Magnetic moments of Tm3Co4Ga4 (Immm)

The starting structure is that of Er3Cu4Sn4 (Immm), with Er replaced by Tm, Cu replaced by Co, and Sn replaced by Ga.

VASP relaxed the atoms and the lattice in PBE, with PBE PAW potentials (Co, Ga_d, Tm_3), a 520 eV cutoff, Gaussian smearing of 0.1 eV and 6×6×6 k-points along the computed cell's own vectors. The spins are collinear and spin–orbit coupling is left out, so no moment has an orbital part. An atom's moment is the part within a sphere round it, so the atoms' moments needn't add up to the cell's. In a test, a search of spin orders like the one below ended with antiparallel spins for three in four known antiferromagnets, and with parallel ones for seven in eight ferromagnets.

Computing times, on virtual CPUs of a shared Intel Xeon server
Method | k-points | Work | Runs | Total CPU time
PBE (VASP) | 6×6×6 | 1 cell of 11 atoms, relaxed | 8 | 11 h
A total includes any relaxation, mostly from another method's geometry, and further runs for band edges, spin states, other properties or references, whose cells and meshes can differ.

The 4f electrons of Tm are frozen in the core, as in Tm³⁺, so no computed moment includes theirs. By Hund's rules the free ion has 7 μB, from spin and orbit together, and a crystal's field can lower that. The PBE formation energy is against the pure elements, each relaxed by the same method, and has no fitted corrections. In a test on known compounds, such values lay typically 0.05 eV per atom from measured enthalpies, and over 0.18 in one case of ten. It doesn't show whether the crystal is stable against other compounds.

Net spin moment of the 11-atom cell, without the 4f electrons of Tm: PBE gives 1.46 μB
Formation energy: PBE gives −0.405 eV/atom
Volume: PBE gives 16.58 Å³ per atom

In PBE the state given has parallel spins, and no gap or one of under 0.1 eV. Its spins started with sizes of 2.5 μB on Co. The crystal was first relaxed from a start with parallel spins, and two other patterns of signs were then tried at that geometry. The first state is the one given. The nearest other had no atom with a moment of 0.1 μB or more, with a net moment of 0.00 μB for this cell, and lay within 1 meV per atom of Co of it, above or below. So small a difference leaves the true order open. The relaxation kept the symmetry of the atoms and their starting spins. Any distortions of under 0.02 Å were then averaged out.

The crystal is orthorhombic (Immm). Its 11-atom cell in JSON:
{"lattice_angstrom": [[-4.182, 0.0, 0.0], [0.0, 6.4287, 0.0], [2.091, -3.2144, -6.7839]], "species": ["Co", "Co", "Co", "Co", "Ga", "Ga", "Ga", "Ga", "Tm", "Tm", "Tm"], "fractional": [[0.6731, 0.3677, 0.3461], [0.6731, 0.9784, 0.3461], [0.3269, 0.6323, 0.6539], [0.3269, 0.0216, 0.6539], [0.7882, 0.7882, 0.5765], [0.2118, 0.2118, 0.4235], [0.5, 0.304, 0.0], [0.5, 0.696, 0.0], [0.0, 0.0, 0.0], [0.1373, 0.6373, 0.2746], [0.8627, 0.3627, 0.7254]]}

Spin moments in μB, without the 4f electrons of Tm, in the same order of atoms:
PBE: 0.42 0.42 0.42 0.42 −0.02 −0.02 0.00 0.00 −0.05 −0.04 −0.04